Trigonal W2TaMoC2N2 from first principles

This crystal was modelled from WMoCN (P-3m1; itself made from MoN by substitution) by making a 2 + 2 superlattice of Mo and Ta (0001) planes.

Method
VASP relaxed the cell in r2SCAN, with PBE PAW potentials (C, N, Mo_sv, Ta_pv, W_sv), a 520 eV cutoff, Gaussian smearing of 0.1 eV. A copy was also relaxed with PBE (VASP) and the machine-learned potential PET-OMat-S.

Computing times, on virtual CPUs of a shared server
Method | k-points | One run
r2SCAN (VASP) | 12×12×1 | not given
r2SCAN (GPAW) | 12×12×1 | 16 min on 8 CPUs
PBE (VASP) | 12×12×1 | not given
PET-OMat-S | n/a | under 1 s on 1 CPU
One run is the wall time to compute the 16-atom cell from scratch, at fixed geometry with those k-points, plus any analysis of its bands, orbitals and charges, which differs between methods.

The density of states is a broadened average over interpolated bands, and can be 20% or more from the value at the Fermi level itself. The formation energy's elemental references include diamond-cubic C.

Properties
Method | Formation energy (eV/atom) | Volume per atom (Å³) | Bulk modulus (GPa) | Density of states within 0.4 eV of E_F (states/eV per atom)
r2SCAN | −0.375 | 10.51 | n/a | 0.28
PBE | −0.313 | 10.61 | n/a | 0.31
PET-OMat-S | −0.358 | 10.59 | 358 | n/a

It has no band gap in r2SCAN.

Stability
At 0 K, PET-OMat-S finds it unstable, with imaginary vibration in a supercell of 64 atoms (down to 31i cm⁻¹).

Structure
The crystal is trigonal (P-3m1). Its primitive cell in extended XYZ format, in Å:
16
Lattice="2.9075 0 0 -1.4538 2.518 0 0 0 22.9677" pbc="T T T"
C 0 1.679 4.324
C 0 1.679 15.762
C 1.454 0.839 7.16
C 1.454 0.839 18.689
N 1.454 0.839 10.117
N 1.454 0.839 21.47
N 0 1.679 1.366
N 0 1.679 12.981
Ta 0 0 2.85
Ta 0 0 8.634
Mo 0 0 14.395
Mo 0 0 20.056
W 0 0 5.742
W 0 0 17.226
W 0 0 22.911
W 0 0 11.541